Relaxed structures: Sc2GaAl2N5

One point defect at a time was put into Sc2GaAl2N5: Al vacancy (site 2 of 2); N interstitial; Ga interstitial. The perfect cell has 50 atoms. Its lattice was held, and the atoms relaxed.

Sc2GaAl2N5 (Imm2), relaxed in r2SCAN:
{"group": "Imm2", "cell": {"a": 3.245, "b": 3.246, "c": 23.078}, "sites": [["Al", "2a", 0, 0, 0.2006], ["Al", "2a", 0, 0, 0.4028], ["Ga", "2a", 0, 0, 0.9953], ["N", "2b", 0, 0.5, 0.0437], ["N", "2b", 0, 0.5, 0.2459], ["N", "2b", 0, 0.5, 0.447], ["N", "2b", 0, 0.5, 0.6554], ["N", "2b", 0, 0.5, 0.8581], ["Sc", "2a", 0, 0, 0.5992], ["Sc", "2a", 0, 0, 0.8019]]}

Sc2GaAl2N5 (Imm2), relaxed in PBEsol:
{"group": "Imm2", "cell": {"a": 3.241, "b": 3.241, "c": 23.021}, "sites": [["Al", "2a", 0, 0, 0.5974], ["Al", "2a", 0, 0, 0.7995], ["Ga", "2a", 0, 0, 0.0044], ["N", "2b", 0, 0.5, 0.0529], ["N", "2b", 0, 0.5, 0.2538], ["N", "2b", 0, 0.5, 0.4559], ["N", "2b", 0, 0.5, 0.6424], ["N", "2b", 0, 0.5, 0.8449], ["Sc", "2a", 0, 0, 0.1982], ["Sc", "2a", 0, 0, 0.4007]]}

Sc2GaAl2N5 (Imm2), relaxed in r2SCAN+D3(BJ):
{"group": "Imm2", "cell": {"a": 3.234, "b": 3.235, "c": 23.006}, "sites": [["Al", "2a", 0, 0, 0.2006], ["Al", "2a", 0, 0, 0.4029], ["Ga", "2a", 0, 0, 0.9953], ["N", "2b", 0, 0.5, 0.0436], ["N", "2b", 0, 0.5, 0.2459], ["N", "2b", 0, 0.5, 0.447], ["N", "2b", 0, 0.5, 0.6555], ["N", "2b", 0, 0.5, 0.8582], ["Sc", "2a", 0, 0, 0.5992], ["Sc", "2a", 0, 0, 0.8019]]}

A neutral Al vacancy (site 2 of 2) in Sc2GaAl2N5 (Imm2), 50-atom cell, spin-polarized, relaxed in r2SCAN:
49
Lattice="-6.4913 3.2453 0 -3.2457 -6.4905 0 4.8685 1.6226 11.539" pbc="T T T"
Ga -6.466 -3.198 0.077
Ga -3.255 -3.212 0.074
Ga -6.491 0 0.075
Ga -3.237 -0.034 0.074
Ga -0.025 -0.047 0.077
N -2.955 -4.878 1.016
N -3.537 1.632 1.016
N -6.436 -1.61 1.194
N -3.246 -1.623 1.2
N -6.546 1.61 1.194
Al -1.647 -1.723 2.235
Al -4.845 -1.522 2.235
Al -8.014 -1.658 2.256
Al -4.969 1.658 2.256
N -1.608 -3.327 3.267
N -4.883 0.082 3.267
N -4.869 3.245 3.269
N -4.857 -2.878 3.49
N -1.634 -0.368 3.49
Sc -3.21 -3.23 4.605
Sc -6.491 0 4.578
Sc -3.281 -0.016 4.605
Sc 0.01 0.005 4.602
Sc -3.256 3.241 4.602
N -6.508 -1.617 5.889
N -3.246 -1.623 5.921
N 0.017 -1.629 5.889
N -3.238 1.615 5.894
N -0.007 1.631 5.894
Al -1.631 -4.861 6.92
Al -4.877 -1.629 6.921
Al -1.614 -1.616 6.921
Al -4.86 1.615 6.92
Al -1.623 1.623 6.917
N 1.623 0 7.949
N -1.619 -3.242 7.964
N -4.872 -0.003 7.964
N -1.621 0.001 7.96
N -1.624 3.244 7.96
Sc 0 -3.245 9.246
Sc -3.248 0.002 9.239
Sc 0.002 -0.004 9.228
Sc 3.243 0.004 9.228
Sc 0.002 3.243 9.239
N -3.246 -1.623 10.514
N 0.007 -1.622 10.521
N -3.24 1.636 10.506
N -0.005 1.609 10.506
N 3.238 1.622 10.521

A neutral Al vacancy (site 2 of 2) in Sc2GaAl2N5 (Imm2), 50-atom cell, spin-polarized, relaxed in PBEsol:
49
Lattice="-6.4824 3.2413 0 -3.2412 -6.4825 0 4.8618 1.6206 11.5107" pbc="T T T"
Ga -6.453 -3.202 0.078
Ga -3.251 -3.215 0.072
Ga -6.482 0 0.071
Ga -3.232 -0.026 0.072
Ga -0.029 -0.039 0.078
N -2.952 -4.871 1.011
N -3.53 1.63 1.011
N -6.424 -1.608 1.185
N -3.241 -1.621 1.19
N -6.541 1.608 1.185
Al -8.007 -1.658 2.246
Al -1.647 -1.722 2.233
Al -4.835 -1.519 2.233
Al -4.958 1.658 2.246
N -1.606 -3.324 3.27
N -4.877 0.083 3.27
N -4.862 3.241 3.271
N -4.85 -2.864 3.499
N -1.633 -0.377 3.499
Sc -3.205 -3.222 4.595
Sc -6.482 0 4.565
Sc -3.277 -0.019 4.595
Sc 0.01 0.003 4.59
Sc -3.251 3.238 4.59
N -6.501 -1.614 5.868
N -3.241 -1.621 5.904
N 0.019 -1.627 5.868
N -3.232 1.612 5.871
N -0.009 1.63 5.871
Al -1.632 -4.853 6.903
Al -4.873 -1.628 6.905
Al -1.609 -1.613 6.905
Al -4.85 1.612 6.903
Al -1.621 1.621 6.9
N -1.62 0.002 7.949
N 1.621 0 7.935
N -1.621 3.239 7.949
N -1.619 -3.237 7.952
N -4.863 -0.004 7.952
Sc 0 -3.241 9.221
Sc -3.242 0.001 9.218
Sc 0.004 -0.005 9.205
Sc 3.237 0.005 9.205
Sc 0.001 3.24 9.218
N -3.241 -1.621 10.483
N 0.008 -1.62 10.483
N -3.234 1.636 10.471
N -0.008 1.606 10.471
N 3.233 1.62 10.483

A neutral N interstitial in Sc2GaAl2N5 (Imm2), 50-atom cell, spin-polarized, relaxed in r2SCAN:
51
Lattice="-6.4913 3.2453 0 -3.2457 -6.4905 0 4.8685 1.6226 11.539" pbc="T T T"
Ga -6.503 -3.247 0.116
Ga -3.265 -3.236 0.097
Ga -6.525 0.006 0.101
Ga -3.258 0 0.093
Ga -0.022 0.001 0.095
N -3.26 -4.867 1.177
N -6.514 -1.613 1.205
N -3.258 -1.61 1.195
N -6.528 1.621 1.191
N -3.26 1.611 1.197
Al -4.869 -4.88 2.197
Al -8.147 -1.622 2.211
Al -4.881 -1.621 2.206
Al -1.647 -1.613 2.224
Al -4.9 1.615 2.188
N -4.853 -3.261 3.169
N -1.661 -3.236 3.243
N -4.884 0.008 3.236
N -4.928 3.226 3.175
N -1.627 0.006 3.265
Sc -3.266 3.154 4.44
Sc -0.025 -3.219 4.512
Sc -3.307 -3.213 4.553
Sc -3.258 -0.012 4.56
Sc 0.017 0.038 4.561
N -0.688 -5 5.633
N -5.836 -1.757 5.636
N 0.023 -1.621 5.845
N -3.092 -1.606 5.864
N -3.303 1.611 5.851
N -0.194 1.665 5.851
Al -1.555 -1.598 6.916
Al 1.609 -1.602 6.892
Al -1.729 1.648 6.91
Al -4.591 -1.584 6.994
Al 1.305 1.671 6.984
N 1.558 0.034 7.948
N -1.659 -3.225 7.981
N -4.839 0.028 7.97
N -1.635 0.025 7.975
N -1.629 3.286 7.976
Sc -0.003 -3.247 9.236
Sc 3.207 0.031 9.226
Sc -3.239 0.025 9.287
Sc -0.033 -0.002 9.28
Sc -0.023 3.258 9.303
N -3.258 -1.608 10.546
N -0.022 -1.637 10.528
N -0.024 1.621 10.54
N 3.228 1.632 10.51
N -3.269 1.663 10.517

A neutral N interstitial in Sc2GaAl2N5 (Imm2), 50-atom cell, spin-polarized, relaxed in PBEsol:
51
Lattice="-6.4824 3.2413 0 -3.2412 -6.4825 0 4.8618 1.6206 11.5107" pbc="T T T"
Ga -6.494 -3.243 0.111
Ga -3.261 -3.231 0.091
Ga -6.516 0.005 0.094
Ga -3.253 -0.001 0.086
Ga -0.022 0.001 0.088
N -3.255 -4.861 1.171
N -6.505 -1.611 1.2
N -3.253 -1.608 1.189
N -6.519 1.619 1.185
N -3.256 1.608 1.192
Al -4.862 -4.876 2.196
Al -1.653 -4.86 2.211
Al -4.874 -1.619 2.206
Al -1.645 -1.612 2.225
Al -4.894 1.611 2.187
N -4.845 -3.257 3.171
N -1.657 -3.233 3.249
N -4.879 0.007 3.24
N -4.923 3.221 3.177
N -1.624 0.006 3.268
Sc -3.261 3.146 4.428
Sc -3.301 -3.209 4.542
Sc -0.025 -3.222 4.51
Sc -3.255 -0.013 4.548
Sc 0.017 0.037 4.551
N -0.686 -4.999 5.619
N -5.829 -1.761 5.622
N -3.086 -1.604 5.839
N 0.024 -1.619 5.822
N -3.299 1.606 5.827
N -0.194 1.663 5.826
Al -1.55 -1.593 6.9
Al 1.607 -1.598 6.875
Al -1.729 1.647 6.893
Al -4.579 -1.579 6.981
Al 1.297 1.673 6.971
N 1.558 0.036 7.936
N -1.658 -3.215 7.972
N -4.832 0.033 7.96
N -1.633 0.028 7.962
N -1.628 3.281 7.963
Sc -0.003 -3.241 9.212
Sc 3.202 0.031 9.202
Sc -3.234 0.026 9.264
Sc -0.032 -0.001 9.255
Sc -0.024 3.254 9.279
N -3.254 -1.605 10.511
N -0.023 -1.634 10.493
N -0.023 1.619 10.505
N 3.224 1.63 10.474
N -3.264 1.663 10.483

A neutral Ga interstitial in Sc2GaAl2N5 (Imm2), 50-atom cell, relaxed in r2SCAN:
51
Lattice="-6.4913 3.2453 0 -3.2457 -6.4905 0 4.8685 1.6226 11.539" pbc="T T T"
Ga -3.252 0.045 0.029
Ga -3.238 -6.428 0.101
N -6.47 -1.48 0.989
N -3.294 -4.751 1.15
N -3.245 -1.576 1.127
N -6.501 1.674 1.217
N -3.318 1.671 1.218
Al -1.648 -4.421 2.004
Al -4.869 -1.675 2.087
Al -4.887 -4.866 2.202
Al -1.662 -1.475 2.212
Al -4.949 1.284 2.256
Ga -7.064 -3.031 2.815
N -5.096 -3.252 3.194
N -1.729 -3.03 3.235
N -4.942 -0.294 3.22
N -1.596 0.085 3.27
N -4.605 2.163 3.935
Sc -0.061 -3.286 4.521
Sc -3.364 -3.182 4.538
Sc -3.34 0.148 4.526
Sc 0.105 -0.085 4.574
Sc -3.128 3.11 5.199
N -3.285 -1.569 5.821
N 0.005 1.624 5.802
N -0.077 -1.658 5.896
N -6.522 -1.507 5.971
N -3.211 1.403 6.201
Al -1.674 -4.809 6.901
Al -1.673 -1.619 6.886
Al -4.855 -1.545 6.91
Al 1.537 -1.672 6.956
Al -1.527 1.526 6.975
N -1.625 3.255 7.847
N -1.693 -3.221 7.943
N 1.6 0.022 7.889
N -1.565 -0.064 8.013
N -4.933 -0.014 8.021
Sc 3.243 0.071 9.142
Sc -3.297 -3.162 9.182
Sc -0.075 -3.226 9.238
Sc 0.035 0.03 9.243
Sc -3.253 0.062 9.201
N -3.265 1.716 10.438
N 0.028 1.724 10.443
N -3.301 -1.553 10.487
N -0.041 -1.6 10.5
N 3.251 1.647 10.518
Ga -1.69 -1.572 11.536
Ga 1.594 -1.541 11.527
Ga -1.609 1.771 11.484

A neutral Ga interstitial in Sc2GaAl2N5 (Imm2), 50-atom cell, relaxed in PBEsol:
51
Lattice="-6.4824 3.2413 0 -3.2412 -6.4825 0 4.8618 1.6206 11.5107" pbc="T T T"
Ga -3.249 0.04 0.03
Ga -3.234 -6.424 0.097
N -6.46 -1.479 0.985
N -3.286 -4.751 1.146
N -3.238 -1.583 1.127
N -6.5 1.664 1.209
N -3.322 1.683 1.23
Al -1.637 -4.427 2.007
Al -4.865 -1.697 2.087
Al -4.87 -4.872 2.206
Al -1.66 -1.485 2.217
Al -4.965 1.241 2.25
Ga -7.055 -3.099 2.757
N -5.094 -3.266 3.212
N -4.935 -0.323 3.234
N -1.718 -3.043 3.252
N -1.59 0.074 3.279
N -4.61 2.122 3.94
Sc -0.047 -3.251 4.527
Sc -3.362 -3.173 4.531
Sc -3.332 0.155 4.519
Sc 0.115 -0.073 4.559
Sc -3.136 3.117 5.172
N -3.278 -1.556 5.799
N 0.006 1.633 5.776
N -0.081 -1.631 5.881
N -6.512 -1.492 5.94
N -3.204 1.414 6.181
Al -1.672 -4.793 6.88
Al 1.532 -1.653 6.938
Al -1.675 -1.602 6.872
Al -4.847 -1.536 6.889
Al -1.518 1.54 6.957
N -1.623 3.264 7.837
N -1.689 -3.206 7.929
N 1.601 0.037 7.878
N -1.562 -0.051 8.003
N -4.93 -0.004 8.004
Sc 3.24 0.077 9.121
Sc -3.292 -3.154 9.158
Sc -0.076 -3.219 9.213
Sc 0.038 0.037 9.219
Sc -3.251 0.067 9.17
N -3.262 1.715 10.4
N 0.034 1.726 10.413
N -0.038 -1.596 10.465
N -3.299 -1.547 10.451
N 3.244 1.649 10.491
Ga -1.61 1.767 11.443
Ga -1.686 -1.566 11.49
Ga 1.596 -1.544 11.493

A neutral Ga interstitial in Sc2GaAl2N5 (Imm2), 50-atom cell, relaxed in r2SCAN+D3(BJ):
51
Lattice="-6.4694 3.2344 0 -3.2347 -6.4688 0 4.852 1.6172 11.503" pbc="T T T"
Ga -6.539 -3.186 -0.001
Ga -3.241 0.046 0.028
Ga -3.228 -6.406 0.1
N -6.452 -1.478 0.988
N -3.286 -4.735 1.145
N -3.233 -1.571 1.121
N -6.477 1.671 1.216
N -3.306 1.664 1.212
Al -1.647 -4.404 1.998
Al -4.852 -1.672 2.078
Al -4.872 -4.847 2.196
Al -1.656 -1.467 2.205
Al -4.927 1.284 2.249
Ga -7.042 -3.01 2.825
N -5.08 -3.24 3.188
N -1.725 -3.016 3.224
N -4.924 -0.293 3.207
N -1.589 0.087 3.26
N -4.58 2.149 3.933
Sc -0.061 -3.275 4.503
Sc -3.353 -3.171 4.521
Sc -3.327 0.148 4.511
Sc 0.111 -0.082 4.552
Sc -3.106 3.096 5.198
N -3.274 -1.564 5.802
N 0.004 1.617 5.78
N -0.079 -1.652 5.874
N -6.501 -1.497 5.952
N -3.2 1.386 6.191
Al -1.67 -4.792 6.876
Al 1.527 -1.669 6.932
Al -1.668 -1.616 6.862
Al -4.839 -1.536 6.887
Al -1.517 1.512 6.954
N -1.621 3.242 7.811
N -1.691 -3.211 7.916
N 1.595 0.022 7.858
N -1.555 -0.07 7.99
N -4.921 -0.015 7.998
Sc 3.233 0.071 9.108
Sc -3.291 -3.15 9.151
Sc -0.079 -3.215 9.211
Sc 0.039 0.029 9.217
Sc -3.241 0.063 9.169
N -3.253 1.712 10.404
N 0.027 1.72 10.411
N -0.043 -1.595 10.47
N -3.292 -1.547 10.453
N 3.241 1.639 10.484
Ga 1.59 -1.535 11.489
Ga -1.605 1.766 11.451
